Crystal record: NiCu10Al3 (P3m1)

The starting structure is that of Cu (P6_3/mmc), with 3/14 of the Cu replaced by Al and 1/14 of the Cu replaced by Ni in one ordered arrangement.

Method
Structure relaxed by r2SCAN in the program VASP. Relaxed separately: the machine-learned potential PET-OMat-S.

Computing times, on virtual CPUs of a shared Intel Xeon server
Method | k-points | One run
r2SCAN (VASP) | 13×13×1 | not given
r2SCAN (GPAW) | 13×13×1 | 5.3 min on 8 CPUs
PET-OMat-S | n/a | under 1 s on 1 CPU
One run is the wall time to compute the 14-atom cell from scratch, at fixed geometry with those k-points, plus any analysis of its bands, orbitals and charges, which differs between methods.

The properties listed below are for a state with no moment on Ni. The density of states is a broadened average over interpolated bands, and can be 20% or more from the value at the Fermi level itself.

Structure
The crystal is trigonal, P3m1 (No. 156), with a = 2.624 Å, c = 28.460 Å. Its sites are Al 1b (1/3, 2/3, 0.2509), 1b (1/3, 2/3, 0.6770), 1b (1/3, 2/3, 0.9643); Ni 1b (1/3, 2/3, 0.5349); Cu 1a (0, 0, 0.0366), 1b (1/3, 2/3, 0.1078), 1a (0, 0, 0.1789), 1a (0, 0, 0.3230), 1b (1/3, 2/3, 0.3944), 1a (0, 0, 0.4655), 1a (0, 0, 0.6047), 1a (0, 0, 0.7492), 1b (1/3, 2/3, 0.8207), 1a (0, 0, 0.8920).

Properties
Property | Method and value
Formation energy (eV/atom) | r2SCAN gives −0.027, PET-OMat-S gives −0.031
Volume per atom (Å³) | r2SCAN gives 12.12, PET-OMat-S gives 12.46
Bulk modulus (GPa) | PET-OMat-S gives 130
Density of states within 0.4 eV of E_F (states/eV per atom) | r2SCAN gives 0.38

It has no band gap in r2SCAN, and the states at the Fermi level are mainly Cu d and Ni d. The force field EAM disagrees on the bulk modulus, giving 83 GPa.

Stability
At 0 K, PET-OMat-S finds no imaginary vibration at the zone centre.